Relaxed structures: SnSi3

In SnSi3, every Sn atom was replaced by C or Pb. Each began in the structure of SnSi3, and the atoms and the lattice relaxed within its symmetry.

CSi3 (P3m1), relaxed in r2SCAN:
{"group": "P3m1", "cell": {"a": 3.403, "c": 5.871}, "sites": [["C", "1a", 0, 0, 0.935], ["Si", "1a", 0, 0, 0.6082], ["Si", "1c", "2/3", "1/3", 0.0284], ["Si", "1c", "2/3", "1/3", 0.4285]]}

PbSi3 (P3m1), relaxed in r2SCAN:
{"group": "P3m1", "cell": {"a": 4.072, "c": 6.807}, "sites": [["Pb", "1a", 0, 0, 0.9325], ["Si", "1a", 0, 0, 0.5401], ["Si", "1c", "2/3", "1/3", 0.0906], ["Si", "1c", "2/3", "1/3", 0.4369]]}

PbSi3 (P3m1), relaxed in PBEsol:
{"group": "P3m1", "cell": {"a": 4.052, "c": 6.799}, "sites": [["Pb", "1a", 0, 0, 0.9305], ["Si", "1a", 0, 0, 0.5388], ["Si", "1c", "2/3", "1/3", 0.0926], ["Si", "1c", "2/3", "1/3", 0.4382]]}

PbSi3 (P3m1), held on the lattice of SnSi3, relaxed in r2SCAN:
{"group": "P3m1", "cell": {"a": 4.028, "c": 6.691}, "sites": [["Pb", "1a", 0, 0, 0.9316], ["Si", "1a", 0, 0, 0.5394], ["Si", "1c", "2/3", "1/3", 0.0906], ["Si", "1c", "2/3", "1/3", 0.4385]]}

PbSi3 (P3m1), held on the lattice of SnSi3, relaxed in PBEsol:
{"group": "P3m1", "cell": {"a": 4.014, "c": 6.666}, "sites": [["Pb", "1a", 0, 0, 0.9299], ["Si", "1a", 0, 0, 0.5375], ["Si", "1c", "2/3", "1/3", 0.0922], ["Si", "1c", "2/3", "1/3", 0.4404]]}
